Crystal record: RuMoN2 (P-3m1)

RuMoN2 was built from TaMoN2 (P-3m1; itself made from MoN by substitution) by replacing Ta by Ru.

Method
Quantum ESPRESSO relaxed the cell in PBE, with GBRV 1.5 ultrasoft PBE pseudopotentials, cutoffs of 50 Ry for the orbitals and 400 Ry for the density, and Gaussian smearing of 0.1 eV. That geometry also served for r2SCAN (VASP). A copy was also relaxed with the machine-learned potential MACE-MPA-0.

Computing times, on virtual CPUs of a shared server
Method | k-points | One run
PBE (Quantum ESPRESSO) | 16×16×7 | 1.9 min on 2 CPUs
r2SCAN (VASP) | 16×16×7 | not given
MACE-MPA-0 | n/a | under 1 s on 1 CPU
One run is the wall time to compute the 4-atom cell from scratch, at fixed geometry with those k-points, plus any analysis of its bands, orbitals and charges, which differs between methods.

A machine-learned potential finds that this structure, once disturbed, distorts and gains at least 18 meV per atom. The density of states is a broadened average over interpolated bands, and can be 20% or more from the value at the Fermi level itself.

Structure
{"space_group": "P-3m1 (No. 164)", "abc_angstrom": [2.892, 2.892, 5.501], "angles": [90, 90, 120], "sites": [["N", "2d", 0.6667, 0.3333, 0.2512], ["Mo", "1b", 0, 0, 0.5], ["Ru", "1a", 0, 0, 0]]}

Stability
At 0 K, PBE finds it unstable, with imaginary vibration at the zone centre (down to 116i cm⁻¹), though local-orbital PBEsol in the program SIESTA finds no imaginary vibration at the zone centre. In PBE it is unstable against its elements.

Properties
Method | Formation energy (eV/atom) | Volume per atom (Å³) | Bulk modulus (GPa) | Density of states at E_F (states/eV per atom)
PBE | 0.120 | 9.96 | n/a | 0.87
MACE-MPA-0 | 0.100 | 9.83 | 300 | n/a
r2SCAN | n/a | n/a | n/a | 0.80

It has no band gap in PBE, and the states at the Fermi level are mainly Ru d and Mo d. Local-orbital PBEsol in the program SIESTA disagrees on the formation energy, giving −0.270 eV/atom. PBEsol in the program GPAW disagrees on the formation energy, giving −0.044 eV/atom.